Hexagonal MnAl2Pb from first principles

MnAl2Pb was modelled from MnAl2Si (P63/mmc) by replacing Si by Pb.

How was it computed?
We optimised the atoms and lattice with plane-wave PBEsol in VASP, keeping the symmetry. We then ran r2SCAN-L (VASP) on the result. For comparison we relaxed it with the machine-learned potential MACE-MPA-0 and r2SCAN (GPAW).

Computing times, on virtual CPUs of a shared Intel Xeon server
Method | k-points | One run
PBEsol (VASP) | 11×11×5 | not given
r2SCAN-L (VASP) | 11×11×5 | not given
r2SCAN (GPAW) | 11×11×5 | 5.6 min on 8 CPUs
RPA@r2SCAN (VASP) | n/a | not given
MACE-MPA-0 | n/a | under 1 s on 1 CPU
One run is the wall time to compute the 8-atom cell from scratch, at fixed geometry with those k-points, plus any analysis of its bands, orbitals and charges, which differs between methods. The RPA's time for a cell covers about twenty starts of its program, on the primitive cell and several k-meshes, which count as one run.

A machine-learned potential finds that this structure, once disturbed, distorts and gains at least 163 meV per atom. The formation energy's elemental references include antiferromagnetic fcc Mn. r2SCAN-L is an orbital-free form of r2SCAN, which takes the density's Laplacian in place of the kinetic energy density. The density of states is a broadened average over interpolated bands, and can be 20% or more from the value at the Fermi level itself. The spins were started parallel, and another order may lie lower.

Where are the atoms?
The crystal is hexagonal, P63/mmc (No. 194), with a = 4.473 Å, c = 7.885 Å. Its sites are Al 4f (2/3, 1/3, 0.067); Pb 2b (0, 0, 1/4); Mn 2c (1/3, 2/3, 1/4).

What is known of its stability?
At 0 K, MACE-MPA-0 finds it unstable against strain. In PBEsol it is unstable against its elements. The RPA's numerical error is about 5 meV per atom in a crystal with a clear gap and 15 in one without, or at times three times that, so it doesn't resolve smaller differences. Its formation energies count from magnetic elements whose own energies can be 0.1 to 0.2 eV per atom off. In RPA@r2SCAN (VASP), at the PBEsol geometry and so with some strain energy, this crystal's formation energy from the elements is 0.235 eV/atom.

What does the calculation predict?
Property | Method and value
Formation energy (eV/atom) | PBEsol gives 0.268, MACE-MPA-0 gives 0.218
Spin moment per atom (μB) | PBEsol gives 0.05, r2SCAN-L gives 0.34, r2SCAN gives 0.83
Volume per atom (Å³) | PBEsol gives 17.08, MACE-MPA-0 gives 18.74
Density of states at E_F (states/eV per atom) | PBEsol gives 0.89, r2SCAN-L gives 0.79, r2SCAN gives 0.51

It has no band gap in PBEsol, and the states at the Fermi level are mainly Mn d. With 15×15×6 k-points in place of 11×11×5, PBEsol gives a spin moment per atom of 0.00 μB.